Relaxed structures: Zr

In pure Zr, every Zr atom was replaced by Sc, Ti or Ta. Each began in the structure of Zr, and the atoms and the lattice relaxed within its symmetry.

Zr (P63/mmc), relaxed in PBEsol+SOC (VASP):
{"group": "P6_3/mmc", "cell": {"a": 3.183, "c": 5.119}, "sites": [["Zr", "2c", "1/3", "2/3", 0.25]]}

Sc (P63/mmc), relaxed in PBEsol+SOC (VASP):
{"group": "P6_3/mmc", "cell": {"a": 3.277, "c": 5.083}, "sites": [["Sc", "2c", "1/3", "2/3", 0.25]]}

Ti (P63/mmc), relaxed in PBEsol+SOC (VASP):
{"group": "P6_3/mmc", "cell": {"a": 2.899, "c": 4.586}, "sites": [["Ti", "2c", "1/3", "2/3", 0.25]]}

Ta (P63/mmc), unstable to distortion according to a learned potential, relaxed in PBEsol (our DFT code):
{"group": "P6_3/mmc", "cell": {"a": 2.869, "c": 5.085}, "sites": [["Ta", "2c", "1/3", "2/3", 0.25]]}

Ta (P63/mmc), unstable to distortion according to a learned potential, relaxed in PBEsol+SOC (VASP):
{"group": "P6_3/mmc", "cell": {"a": 2.871, "c": 5.074}, "sites": [["Ta", "2c", "1/3", "2/3", 0.25]]}
